Relaxed structures: Sn3GeSSe7

In Sn3GeSSe7, one Se atom in 21 (site 6 of 7) was replaced by As, Br or Bi. All runs used one cell of 36 atoms, in which the atoms and the lattice relaxed.

Sn3GeSSe7 (P3m1), relaxed in rVV10 (our DFT code):
{"group": "P3m1", "cell": {"a": 3.864, "c": 23.802}, "sites": [["Ge", "1a", 0, 0, 0.4964], ["S", "1c", "2/3", "1/3", 0.3222], ["Se", "1b", "1/3", "2/3", 0.1923], ["Se", "1b", "1/3", "2/3", 0.4341], ["Se", "1b", "1/3", "2/3", 0.6744], ["Se", "1b", "1/3", "2/3", 0.9333], ["Se", "1c", "2/3", "1/3", 0.0706], ["Se", "1c", "2/3", "1/3", 0.5592], ["Se", "1c", "2/3", "1/3", 0.8119], ["Sn", "1a", 0, 0, 0.0019], ["Sn", "1a", 0, 0, 0.2606], ["Sn", "1a", 0, 0, 0.7431]]}

Sn3GeSSe7 (P3m1), relaxed in rev-vdW-DF2 (CP2K):
{"group": "P3m1", "cell": {"a": 3.844, "c": 23.89}, "sites": [["Ge", "1a", 0, 0, 0.4949], ["S", "1c", "2/3", "1/3", 0.3236], ["Se", "1b", "1/3", "2/3", 0.194], ["Se", "1b", "1/3", "2/3", 0.433], ["Se", "1b", "1/3", "2/3", 0.6745], ["Se", "1b", "1/3", "2/3", 0.934], ["Se", "1c", "2/3", "1/3", 0.0706], ["Se", "1c", "2/3", "1/3", 0.5572], ["Se", "1c", "2/3", "1/3", 0.8112], ["Sn", "1a", 0, 0, 0.0023], ["Sn", "1a", 0, 0, 0.2619], ["Sn", "1a", 0, 0, 0.7428]]}

As substituting for Se (site 6 of 7) in Sn3GeSSe7 (P3m1), 1 in 21, relaxed in r2SCAN+D3(BJ) (our DFT code):
{"group": "P31m", "cell": {"a": 6.475, "c": 24.757}, "sites": [["As", "1a", 0, 0, 0.0657], ["Ge", "3c", 0, 0.3333, 0.5033], ["S", "3c", 0, 0.667, 0.6829], ["Se", "1a", 0, 0, 0.3198], ["Se", "1a", 0, 0, 0.5619], ["Se", "1a", 0, 0, 0.8058], ["Se", "2b", "1/3", "2/3", 0.0642], ["Se", "2b", "1/3", "2/3", 0.3199], ["Se", "2b", "1/3", "2/3", 0.5619], ["Se", "2b", "1/3", "2/3", 0.8056], ["Se", "3c", 0, 0.6588, 0.9323], ["Se", "3c", 0, 0.6666, 0.1903], ["Se", "3c", 0, 0.6667, 0.4445], ["Sn", "3c", 0, 0.3274, 0.9982], ["Sn", "3c", 0, 0.3334, 0.7412], ["Sn", "3c", 0, 0.3334, 0.2552]]}

As substituting for Se (site 6 of 7) in Sn3GeSSe7 (P3m1), 1 in 21, relaxed in rVV10 (our DFT code) (doubtful: it relaxed to a cell whose proportions differ from the given one's by over 8%):
{"group": "P31m", "cell": {"a": 6.729, "c": 23.258}, "sites": [["As", "1a", 0, 0, 0.0705], ["Ge", "3c", 0, 0.3344, 0.5032], ["S", "3c", 0, 0.6673, 0.6778], ["Se", "1a", 0, 0, 0.3245], ["Se", "1a", 0, 0, 0.5664], ["Se", "1a", 0, 0, 0.8107], ["Se", "2b", "1/3", "2/3", 0.0704], ["Se", "2b", "1/3", "2/3", 0.324], ["Se", "2b", "1/3", "2/3", 0.5666], ["Se", "2b", "1/3", "2/3", 0.8103], ["Se", "3c", 0, 0.6598, 0.9294], ["Se", "3c", 0, 0.6658, 0.4391], ["Se", "3c", 0, 0.6685, 0.1835], ["Sn", "3c", 0, 0.3317, 0.0005], ["Sn", "3c", 0, 0.3319, 0.2539], ["Sn", "3c", 0, 0.3328, 0.7409]]}

As substituting for Se (site 6 of 7) in Sn3GeSSe7 (P3m1), 1 in 21, relaxed in rev-vdW-DF2 (CP2K) (doubtful: it relaxed to a cell whose proportions differ from the given one's by over 8%):
{"group": "P31m", "cell": {"a": 6.715, "c": 23.02}, "sites": [["As", "1a", 0, 0, 0.0707], ["Ge", "3c", 0, 0.3345, 0.5047], ["S", "3c", 0, 0.6674, 0.6755], ["Se", "1a", 0, 0, 0.3248], ["Se", "1a", 0, 0, 0.5681], ["Se", "1a", 0, 0, 0.8097], ["Se", "2b", "1/3", "2/3", 0.0711], ["Se", "2b", "1/3", "2/3", 0.3241], ["Se", "2b", "1/3", "2/3", 0.5684], ["Se", "2b", "1/3", "2/3", 0.8095], ["Se", "3c", 0, 0.6597, 0.9293], ["Se", "3c", 0, 0.6656, 0.4404], ["Se", "3c", 0, 0.6691, 0.1826], ["Sn", "3c", 0, 0.3316, 0.0011], ["Sn", "3c", 0, 0.3318, 0.2536], ["Sn", "3c", 0, 0.3329, 0.7396]]}

Br substituting for Se (site 6 of 7) in Sn3GeSSe7 (P3m1), 1 in 21, relaxed in r2SCAN+D3(BJ) (our DFT code):
{"group": "P31m", "cell": {"a": 6.506, "c": 24.747}, "sites": [["Br", "1a", 0, 0, 0.0671], ["Ge", "3c", 0, 0.3334, 0.5037], ["S", "3c", 0, 0.6664, 0.6829], ["Se", "1a", 0, 0, 0.3205], ["Se", "1a", 0, 0, 0.5623], ["Se", "1a", 0, 0, 0.805], ["Se", "2b", "1/3", "2/3", 0.063], ["Se", "2b", "1/3", "2/3", 0.3206], ["Se", "2b", "1/3", "2/3", 0.5622], ["Se", "2b", "1/3", "2/3", 0.8055], ["Se", "3c", 0, 0.6664, 0.1914], ["Se", "3c", 0, 0.6667, 0.4451], ["Se", "3c", 0, 0.678, 0.9321], ["Sn", "3c", 0, 0.3334, 0.2564], ["Sn", "3c", 0, 0.3335, 0.7407], ["Sn", "3c", 0, 0.3496, 0.9953]]}

Br substituting for Se (site 6 of 7) in Sn3GeSSe7 (P3m1), 1 in 21, relaxed in rVV10 (our DFT code):
{"group": "P31m", "cell": {"a": 6.698, "c": 24.035}, "sites": [["Br", "1a", 0, 0, 0.0704], ["Ge", "3c", 0, 0.3334, 0.5043], ["S", "3c", 0, 0.6663, 0.6779], ["Se", "1a", 0, 0, 0.3257], ["Se", "1a", 0, 0, 0.5661], ["Se", "1a", 0, 0, 0.8061], ["Se", "2b", "1/3", "2/3", 0.0664], ["Se", "2b", "1/3", "2/3", 0.3259], ["Se", "2b", "1/3", "2/3", 0.5661], ["Se", "2b", "1/3", "2/3", 0.8069], ["Se", "3c", 0, 0.6657, 0.1897], ["Se", "3c", 0, 0.6669, 0.4421], ["Se", "3c", 0, 0.6773, 0.9283], ["Sn", "3c", 0, 0.3336, 0.7386], ["Sn", "3c", 0, 0.3337, 0.2581], ["Sn", "3c", 0, 0.3497, 0.9948]]}

Br substituting for Se (site 6 of 7) in Sn3GeSSe7 (P3m1), 1 in 21, relaxed in rev-vdW-DF2 (CP2K):
{"group": "P31m", "cell": {"a": 6.678, "c": 24.0}, "sites": [["Br", "1a", 0, 0, 0.0702], ["Ge", "3c", 0, 0.3334, 0.5059], ["S", "3c", 0, 0.6663, 0.6758], ["Se", "1a", 0, 0, 0.3267], ["Se", "1a", 0, 0, 0.5674], ["Se", "1a", 0, 0, 0.8042], ["Se", "2b", "1/3", "2/3", 0.0653], ["Se", "2b", "1/3", "2/3", 0.3269], ["Se", "2b", "1/3", "2/3", 0.5674], ["Se", "2b", "1/3", "2/3", 0.805], ["Se", "3c", 0, 0.6657, 0.191], ["Se", "3c", 0, 0.6669, 0.444], ["Se", "3c", 0, 0.6777, 0.9275], ["Sn", "3c", 0, 0.3336, 0.7368], ["Sn", "3c", 0, 0.3337, 0.2592], ["Sn", "3c", 0, 0.3504, 0.9939]]}

Bi substituting for Se (site 6 of 7) in Sn3GeSSe7 (P3m1), 1 in 21, relaxed in r2SCAN+D3(BJ) (our DFT code):
36
Lattice="5.6331 -3.269 -0.0147 -5.6186 -3.2439 0.0294 0.0852 0.0492 -24.9228" pbc="T T T"
Sn 1.874 -3.361 -24.89
Sn -1.962 -3.205 -24.875
Sn 5.504 -3.341 -24.388
Se -0.039 -4.225 -23.189
Se 1.953 -1.186 -23.204
Se 3.656 -4.407 -23.014
Se 1.908 -5.416 -20.019
Se 3.786 -2.159 -20.031
Se 0.035 -2.15 -20.016
Sn -1.835 -3.231 -18.413
Sn 1.915 -3.238 -18.428
Sn 5.665 -3.248 -18.436
S 0.05 -4.315 -16.984
S 3.796 -4.327 -17
S 1.918 -1.063 -16.998
Se -1.813 -5.394 -13.971
Se 1.934 -5.402 -13.986
Se 0.053 -2.138 -13.986
Ge 0.068 -6.479 -12.531
Ge -1.814 -3.218 -12.532
Ge 1.936 -3.227 -12.547
Se -3.677 -4.296 -11.065
Se 0.071 -4.301 -11.08
Se 3.819 -4.313 -11.094
Se -1.759 -5.375 -7.986
Se 1.951 -5.392 -8.017
Se 0.096 -2.101 -8.001
Sn 1.984 -3.234 -6.453
Sn 0.099 -6.461 -6.377
Sn -1.796 -3.173 -6.439
Se -3.612 -4.304 -4.764
Se 3.823 -4.311 -4.78
Se 0.097 -4.24 -4.778
Bi 1.349 -5.739 -2.346
Se -1.367 -5.428 -1.603
Se 0.246 -1.735 -1.618

Bi substituting for Se (site 6 of 7) in Sn3GeSSe7 (P3m1), 1 in 21, relaxed in rVV10 (our DFT code):
36
Lattice="5.8037 -3.3472 -0.0128 -5.8068 -3.3525 0.0257 0.0778 0.0449 -24.3842" pbc="T T T"
Sn 1.936 -3.449 -24.253
Sn -2.024 -3.294 -24.24
Sn 5.653 -3.431 -23.737
Se -0.052 -4.352 -22.533
Se 2.006 -1.212 -22.545
Se 3.764 -4.522 -22.315
Se 1.956 -5.565 -19.576
Se 0.042 -2.209 -19.571
Se 3.909 -2.202 -19.584
Sn 1.973 -3.323 -17.951
Sn 5.84 -3.323 -17.951
Sn -1.897 -3.325 -17.938
S 0.043 -4.438 -16.475
S 3.905 -4.441 -16.492
S 1.98 -1.086 -16.487
Se 1.968 -5.559 -13.789
Se 0.037 -2.201 -13.788
Se 3.914 -2.21 -13.801
Ge 0.039 -6.672 -12.295
Ge -1.893 -3.324 -12.302
Ge 1.976 -3.32 -12.315
Se -3.816 -4.444 -10.787
Se 0.045 -4.426 -10.8
Se 3.911 -4.437 -10.808
Se 1.983 -5.55 -8.057
Se -1.83 -5.537 -8.009
Se 0.091 -2.159 -8.022
Sn 2.043 -3.345 -6.454
Sn 0.078 -6.65 -6.355
Sn -1.881 -3.253 -6.441
Se -3.711 -4.437 -4.697
Se 3.92 -4.432 -4.709
Se 0.103 -4.338 -4.71
Bi 1.273 -5.96 -2.421
Se -1.439 -5.579 -1.583
Se 0.251 -1.799 -1.596

Bi substituting for Se (site 6 of 7) in Sn3GeSSe7 (P3m1), 1 in 21, relaxed in rev-vdW-DF2 (CP2K):
36
Lattice="5.7819 -3.3417 -0.0106 -5.7788 -3.3364 0.0212 0.0626 0.0362 -24.3229" pbc="T T T"
Sn 1.934 -3.43 -24.194
Sn -2.002 -3.283 -24.184
Sn 5.648 -3.416 -23.656
Se -0.039 -4.326 -22.461
Se 2.014 -1.208 -22.472
Se 3.748 -4.513 -22.265
Se 1.937 -5.558 -19.498
Se 0.027 -2.207 -19.495
Se 3.882 -2.21 -19.506
Sn -1.902 -3.322 -17.869
Sn 1.951 -3.323 -17.88
Sn 5.802 -3.327 -17.874
S 0.03 -4.43 -16.398
S 3.874 -4.44 -16.412
S 1.958 -1.096 -16.408
Se 1.956 -5.548 -13.789
Se 0.032 -2.197 -13.787
Se 3.892 -2.211 -13.798
Ge 0.037 -6.655 -12.302
Ge -1.891 -3.316 -12.31
Ge 1.963 -3.317 -12.321
Se -3.804 -4.431 -10.807
Se 0.04 -4.416 -10.818
Se 3.887 -4.432 -10.825
Se -1.832 -5.533 -7.994
Se 1.958 -5.546 -8.037
Se 0.071 -2.158 -8.005
Sn -1.892 -3.256 -6.432
Sn 2.014 -3.347 -6.443
Sn 0.066 -6.638 -6.334
Se -3.716 -4.44 -4.699
Se 3.881 -4.436 -4.698
Se 0.076 -4.335 -4.71
Bi 1.328 -5.91 -2.395
Se -1.408 -5.564 -1.566
Se 0.256 -1.775 -1.576
